Relaxed structures: Y6N5F

Biaxial strain was applied to Y6N5F in the (001) plane. Positive strain is tensile. Indices refer to the conventional cell of the ordered crystal (C2/m). On the cubic axes of the simpler crystal in which N and F aren't told apart, (001) is of the type {111}. The atoms and the rest of the lattice relaxed, so that the only stress is the imposed one.

Y6N5F (C2/m), relaxed in PBEsol (VASP):
{"group": "C2/m", "cell": {"a": 5.955, "b": 10.309, "c": 5.946, "beta": 109.62}, "sites": [["F", "2d", 0, 0.5, 0.5], ["N", "2a", 0, 0, 0], ["N", "4g", 0, 0.3335, 0], ["N", "4h", 0, 0.1667, 0.5], ["Y", "4i", 0.2373, 0, 0.7629], ["Y", "8j", 0.2394, 0.175, 0.2439]]}

Y6N5F (C2/m), -2% biaxial strain in the (001) plane, relaxed in r2SCAN (VASP):
{"group": "C2/m", "cell": {"a": 5.887, "b": 10.189, "c": 6.043, "beta": 109.05}, "sites": [["F", "2d", 0, 0.5, 0.5], ["N", "2a", 0, 0, 0], ["N", "4g", 0, 0.3335, 0], ["N", "4h", 0, 0.1667, 0.5], ["Y", "4i", 0.2384, 0, 0.7628], ["Y", "8j", 0.2398, 0.1744, 0.2433]]}

Y6N5F (C2/m), -2% biaxial strain in the (001) plane, relaxed in PBEsol (VASP):
{"group": "C2/m", "cell": {"a": 5.836, "b": 10.103, "c": 5.995, "beta": 109.03}, "sites": [["F", "2d", 0, 0.5, 0.5], ["N", "2a", 0, 0, 0], ["N", "4g", 0, 0.3333, 0], ["N", "4h", 0, 0.1666, 0.5], ["Y", "4i", 0.2391, 0, 0.7622], ["Y", "8j", 0.2404, 0.174, 0.2435]]}

Y6N5F (C2/m), -1% biaxial strain in the (001) plane, relaxed in r2SCAN (VASP):
{"group": "C2/m", "cell": {"a": 5.947, "b": 10.293, "c": 6.02, "beta": 109.34}, "sites": [["F", "2d", 0, 0.5, 0.5], ["N", "2a", 0, 0, 0], ["N", "4g", 0, 0.3336, 0], ["N", "4h", 0, 0.1667, 0.5], ["Y", "4i", 0.2376, 0, 0.7632], ["Y", "8j", 0.2394, 0.1749, 0.2435]]}

Y6N5F (C2/m), -1% biaxial strain in the (001) plane, relaxed in PBEsol (VASP):
{"group": "C2/m", "cell": {"a": 5.896, "b": 10.206, "c": 5.97, "beta": 109.33}, "sites": [["F", "2d", 0, 0.5, 0.5], ["N", "2a", 0, 0, 0], ["N", "4g", 0, 0.3334, 0], ["N", "4h", 0, 0.1667, 0.5], ["Y", "4i", 0.2382, 0, 0.7626], ["Y", "8j", 0.2399, 0.1745, 0.2437]]}

Y6N5F (C2/m), +1% biaxial strain in the (001) plane, relaxed in r2SCAN (VASP):
{"group": "C2/m", "cell": {"a": 6.067, "b": 10.501, "c": 5.976, "beta": 109.93}, "sites": [["F", "2d", 0, 0.5, 0.5], ["N", "2a", 0, 0, 0], ["N", "4g", 0, 0.3338, 0], ["N", "4h", 0, 0.1668, 0.5], ["Y", "4i", 0.2358, 0, 0.764], ["Y", "8j", 0.2384, 0.176, 0.2439]]}

Y6N5F (C2/m), +1% biaxial strain in the (001) plane, relaxed in PBEsol (VASP):
{"group": "C2/m", "cell": {"a": 6.015, "b": 10.412, "c": 5.923, "beta": 109.92}, "sites": [["F", "2d", 0, 0.5, 0.5], ["N", "2a", 0, 0, 0], ["N", "4g", 0, 0.3335, 0], ["N", "4h", 0, 0.1667, 0.5], ["Y", "4i", 0.2364, 0, 0.7633], ["Y", "8j", 0.2389, 0.1755, 0.2441]]}

Y6N5F (C2/m), +2% biaxial strain in the (001) plane, relaxed in r2SCAN (VASP):
{"group": "C2/m", "cell": {"a": 6.127, "b": 10.605, "c": 5.955, "beta": 110.23}, "sites": [["F", "2d", 0, 0.5, 0.5], ["N", "2a", 0, 0, 0], ["N", "4g", 0, 0.3338, 0], ["N", "4h", 0, 0.1668, 0.5], ["Y", "4i", 0.2348, 0, 0.7646], ["Y", "8j", 0.2378, 0.1766, 0.2441]]}

Y6N5F (C2/m), +2% biaxial strain in the (001) plane, relaxed in PBEsol (VASP):
{"group": "C2/m", "cell": {"a": 6.074, "b": 10.515, "c": 5.901, "beta": 110.22}, "sites": [["F", "2d", 0, 0.5, 0.5], ["N", "2a", 0, 0, 0], ["N", "4g", 0, 0.3336, 0], ["N", "4h", 0, 0.1668, 0.5], ["Y", "4i", 0.2354, 0, 0.7638], ["Y", "8j", 0.2384, 0.1761, 0.2443]]}

Y6N5F (C2/m), +2% biaxial strain in the (001) plane, other dimensions held, relaxed in r2SCAN (VASP):
{"group": "C2/m", "cell": {"a": 6.127, "b": 10.605, "c": 6.011, "beta": 109.99}, "sites": [["F", "2d", 0, 0.5, 0.5], ["N", "2a", 0, 0, 0], ["N", "4g", 0, 0.3336, 0], ["N", "4h", 0, 0.1669, 0.5], ["Y", "4i", 0.2347, 0, 0.7651], ["Y", "8j", 0.2375, 0.1767, 0.2438]]}

Y6N5F (C2/m), +2% biaxial strain in the (001) plane, other dimensions held, relaxed in PBEsol (VASP):
{"group": "C2/m", "cell": {"a": 6.074, "b": 10.515, "c": 5.96, "beta": 109.99}, "sites": [["F", "2d", 0, 0.5, 0.5], ["N", "2a", 0, 0, 0], ["N", "4g", 0, 0.3334, 0], ["N", "4h", 0, 0.1668, 0.5], ["Y", "4i", 0.2353, 0, 0.7643], ["Y", "8j", 0.2381, 0.1763, 0.2439]]}
